Computed properties of La2RhSn4 (Amm2)

The starting structure is a calculated one, made by putting other elements into a structure from the Materials Project or the Crystallography Open Database and relaxing it with the learned potential PET-OMat.

Method
The DFT code relaxed the cell in PBEsol, with the DFT code's soft PAW datasets, plane waves to 420 eV, Gaussian smearing of 0.1 eV. That geometry also served for the hybrid HSE06. A copy was also relaxed with the machine-learned potential PET-MAD-S 1.6 and r2SCAN.

Computing times, on virtual CPUs of a shared AMD EPYC server
Method | k-points | One run
PBEsol | 8×8×8 | 53 s on 2 CPUs
r2SCAN | 8×8×8 | 58 s on 2 CPUs
HSE06 | 8×8×8 | 75 s on 16 CPUs
HISS | 8×8×8 | 89 s on 16 CPUs
PET-MAD-S 1.6 | n/a | under 1 s on 1 CPU
One run is the wall time to compute the 7-atom cell from scratch, at fixed geometry with those k-points, plus any analysis of its bands, orbitals and charges, which differs between methods.

HSE06 tends to make a metal's bands too wide and its moments too large, so a GGA is often nearer to measurement. The density of states is a broadened average over interpolated bands, and can be 20% or more from the value at the Fermi level itself.

Structure
The crystal is orthorhombic (Amm2). Its primitive cell in fractional coordinates:
a, b, c = 4.547, 4.593, 9.007 Å; α, β, γ = 104.77°, 90°, 90°
Rh 0 0.7932 0.5863
Sn 0 0.365 0.7301
Sn 0 0.6464 0.2927
Sn 0.5 0.5371 0.0741
Sn 0.5 0.8656 0.7311
La 0 0.9993 0.9987
La 0.5 0.2098 0.4195

Stability
At 0 K, PBEsol finds no imaginary vibration at the zone centre.

Properties
Property | Method and value
Formation energy (eV/atom) | PBEsol gives −0.767, PET-MAD-S 1.6 gives −0.808, r2SCAN gives −0.789
Volume per atom (Å³) | PBEsol gives 25.98, PET-MAD-S 1.6 gives 26.97, r2SCAN gives 27.06
Bulk modulus (GPa) | PBEsol gives 73, PET-MAD-S 1.6 gives 55, r2SCAN gives 67
Density of states at E_F (states/eV per atom) | PBEsol gives 0.56, HSE06 gives 0.42, r2SCAN gives 0.50
Shear modulus (GPa) | PBEsol gives 34, PET-MAD-S 1.6 gives 27, r2SCAN gives 34
Debye temperature from elasticity (K) | PBEsol gives 234, PET-MAD-S 1.6 gives 210, r2SCAN gives 235

It has no band gap in PBEsol. It has none in HSE06 or HISS either.